Computed properties of Ti2AgAu3 (Imma)

This crystal was modelled from TiAg2 (P4/nmm) by replacing 75% of the Ag by Au in an ordered pattern.

Structure relaxed by r2SCAN in the program VASP. Relaxed separately: PBEsol (VASP) and the machine-learned potential PET-OMat-S.

Computing times, on virtual CPUs of a shared Intel Xeon server
Method | k-points | One run
r2SCAN (VASP) | 8×8×8 | 3.9 min on 12 CPUs
PBEsol (VASP) | 8×8×8 | 3.6 min on 6 CPUs
OFR2 (VASP) | 8×8×8 | 3.8 min on 6 CPUs
PET-OMat-S | n/a | under 1 s on 1 CPU
One run is the wall time to compute the 12-atom cell from scratch, at fixed geometry with those k-points, plus any analysis of its bands, orbitals and charges, which differs between methods.

The cell's proportions changed by 61% as it relaxed. The density of states is a broadened average over interpolated bands, and can be 20% or more from the value at the Fermi level itself.

The crystal is orthorhombic, Imma (No. 74), with a = 4.720 Å, b = 4.722 Å, c = 18.406 Å. Its sites are Ti 4e (0, 1/4, 0.5454), 4e (0, 1/4, 0.0429); Au 4e (0, 1/4, 0.7068), 4e (0, 3/4, 0.1192), 4e (0, 1/4, 0.3813); Ag 4e (0, 1/4, 0.2087).

Formation energy (eV/atom): r2SCAN gives −0.312, PBEsol gives −0.305, PET-OMat-S gives −0.290
Volume per atom (Å³): r2SCAN gives 17.09, PBEsol gives 16.56, PET-OMat-S gives 17.48
Bulk modulus (GPa): PET-OMat-S gives 119
Density of states within 0.4 eV of E_F (states/eV per atom): r2SCAN gives 0.46, PBEsol gives 0.49

It has no band gap in r2SCAN.

At 0 K, PET-OMat-S finds no imaginary vibration in a supercell of 48 atoms.